Relaxed structures: PdAg3Cu2Sn2

In PdAg3Cu2Sn2, every Cu atom was replaced by Co or Au. Each began in the structure of PdAg3Cu2Sn2, and the atoms and the lattice relaxed within its symmetry.

PdAg3Cu2Sn2 (Pm), relaxed in PBE (VASP):
{"group": "Pm", "cell": {"a": 5.066, "b": 4.64, "c": 5.899, "beta": 90.66}, "sites": [["Ag", "1b", 0.3159, 0.5, 0.992], ["Ag", "1b", 0.8299, 0.5, 0.2549], ["Ag", "1b", 0.8378, 0.5, 0.7422], ["Cu", "1a", 0.1509, 0, 0.7406], ["Cu", "1a", 0.6815, 0, 0.5008], ["Pd", "1a", 0.1795, 0, 0.2667], ["Sn", "1a", 0.6706, 0, 0.0024], ["Sn", "1b", 0.3339, 0.5, 0.5003]]}

PdAg3Au2Sn2 (Pm), held on the lattice of PdAg3Cu2Sn2, relaxed in PBE (VASP):
{"group": "Pm", "cell": {"a": 5.066, "b": 4.64, "c": 5.899, "beta": 90.65}, "sites": [["Ag", "1b", 0.3299, 0.5, 0.9974], ["Ag", "1b", 0.8312, 0.5, 0.7538], ["Ag", "1b", 0.8381, 0.5, 0.2476], ["Au", "1a", 0.1631, 0, 0.7513], ["Au", "1a", 0.6732, 0, 0.4989], ["Pd", "1a", 0.1716, 0, 0.2503], ["Sn", "1a", 0.6678, 0, 0.0096], ["Sn", "1b", 0.3251, 0.5, 0.491]]}
